Computed properties of V4Ni2Pd (Cmmm)

This crystal was built from Ta4Ni3 (P6/mmm) by replacing Ta by V, then replacing 33.3% of the Ni by Pd in an ordered pattern.

Method
Structure relaxed by r2SCAN in our DFT code. Relaxed separately: the hybrid HSE06 (our DFT code) and the hybrid HISS+SOC (our DFT code).

Computing times, on virtual CPUs of a shared AMD EPYC server
Method | k-points | One run
r2SCAN (our DFT code) | 9×9×8 | 61 s on 1 CPU
r2SCAN (VASP) | 9×9×8 | not given
mBEEF (VASP) | 9×9×8 | not given
r2SCAN+rVV10 (our DFT code) | 9×9×8 | 50 s on 1 CPU
HSE06 (our DFT code) | 7×7×7 | 58 s on 4 CPUs
HISS+SOC (our DFT code) | 7×7×7 | 4.8 min on 16 CPUs
RPA@r2SCAN (VASP) | n/a | not given
One run is the wall time to compute the 7-atom cell from scratch, at fixed geometry with those k-points, plus any analysis of its bands, orbitals and charges, which differs between methods. The RPA's time for a cell covers about twenty starts of its program, on the primitive cell and several k-meshes, which count as one run.

The properties listed below are for a state with no moment on Ni. HSE06 tends to make a metal's bands too wide and its moments too large, so a GGA is often nearer to measurement. HISS+SOC tends to make a metal's bands too wide and its moments too large, so a GGA is often nearer to measurement. HISS is a doubly range-separated hybrid on PBE, with exact exchange only at middle range. The density of states is a broadened average over interpolated bands, and can be 20% or more from the value at the Fermi level itself.

Structure
The crystal is orthorhombic (Cmmm). Its primitive cell in JSON:
{"lattice_angstrom": [[4.7187, 0.0, 0.0], [-2.3593, 4.16, 0.0], [0.0, 0.0, 4.5309]], "species": ["Pd", "Ni", "Ni", "V", "V", "V", "V"], "fractional": [[0.5, 0.0, 0.5], [0.5, 0.5, 0.5], [0.0, 0.5, 0.5], [0.3259, 0.6518, 0.0], [0.6741, 0.3482, 0.0], [0.0, 0.0, 0.2298], [0.0, 0.0, 0.7702]]}

Properties
Property | Method and value
Formation energy (eV/atom) | r2SCAN gives −0.117, HSE06 gives −0.068
Volume per atom (Å³) | r2SCAN gives 12.71, HSE06 gives 12.59, HISS+SOC gives 12.55
Density of states within 0.4 eV of E_F (states/eV per atom) | r2SCAN gives 1.04, HSE06 gives 0.70, HISS+SOC gives 0.57

It has no band gap in r2SCAN, and the states at the Fermi level are mainly V d and Ni d. It has none in HSE06 or HISS+SOC either.

Stability
At 0 K, PBEsol in our DFT code finds no imaginary vibration at the zone centre. Its r2SCAN energy of mixing from V4Ni3 and V4Pd3 in the P6/mmm structure is +7 meV/atom. The RPA's numerical error is about 5 meV per atom in a crystal with a clear gap and 15 in one without, or at times three times that, so it doesn't resolve smaller differences. Its formation energies count from magnetic elements whose own energies can be 0.1 to 0.2 eV per atom off. In RPA@r2SCAN (VASP), at the r2SCAN geometry, this crystal's formation energy from the elements is −0.137 eV/atom, and its energy of mixing from V4Ni3 and V4Pd3 in the P6/mmm structure is −6.8 meV/atom.